Relaxed structures: Si2CGe

In Si2CGe, one Si atom in 14 (3-fold site) was replaced by Al or Ga. All runs used one cell of 28 atoms, in which the atoms and the lattice relaxed.

Al substituting for Si (3-fold site) in Si2CGe (R3m), 1 in 14, relaxed in PBEsol (VASP):
{"group": "R3", "cell": {"a": 9.015, "c": 17.927}, "sites": [["Al", "3a", 0, 0, 0.7309], ["C", "3a", 0, 0, 0.0894], ["C", "9b", 0.051, 0.2535, 0.7574], ["C", "9b", 0.1396, 0.711, 0.0893], ["Ge", "3a", 0, 0, 0.5939], ["Ge", "9b", 0.0512, 0.2389, 0.2617], ["Ge", "9b", 0.1451, 0.715, 0.5927], ["Si", "3a", 0, 0, 0.1961], ["Si", "9b", 0.0434, 0.237, 0.3944], ["Si", "9b", 0.0501, 0.2444, 0.8625], ["Si", "9b", 0.1435, 0.7128, 0.1954], ["Si", "9b", 0.1461, 0.7161, 0.7265]]}

Ga substituting for Si (3-fold site) in Si2CGe (R3m), 1 in 14, relaxed in PBEsol (VASP):
{"group": "R3", "cell": {"a": 9.045, "c": 17.881}, "sites": [["C", "3a", 0, 0, 0.9103], ["C", "9b", 0.0443, 0.806, 0.5772], ["C", "9b", 0.1294, 0.4114, 0.9089], ["Ga", "3a", 0, 0, 0.2722], ["Ge", "3a", 0, 0, 0.4077], ["Ge", "9b", 0.0485, 0.8121, 0.0741], ["Ge", "9b", 0.1452, 0.428, 0.4051], ["Si", "3a", 0, 0, 0.8033], ["Si", "9b", 0.0465, 0.8091, 0.4708], ["Si", "9b", 0.0493, 0.8131, 0.9401], ["Si", "9b", 0.1394, 0.4226, 0.8037], ["Si", "9b", 0.1398, 0.43, 0.2722]]}
